Relaxed structures: LuGaO3

In LuGaO3, every Lu atom was replaced by Sc, Y or Bi. Each began in the structure of LuGaO3, and the atoms and the lattice relaxed within its symmetry.

ScGaO3 (C2/m), held on the lattice of LuGaO3, relaxed in PBEsol:
{"group": "C2/m", "cell": {"a": 13.123, "b": 3.288, "c": 6.082, "beta": 101.11}, "sites": [["Ga", "4i", 0.0891, 0, 0.7965], ["O", "4i", 0.014, 0.5, 0.746], ["O", "4i", 0.1487, 0, 0.1034], ["O", "4i", 0.1739, 0, 0.5746], ["Sc", "4i", 0.1526, 0.5, 0.3168]]}
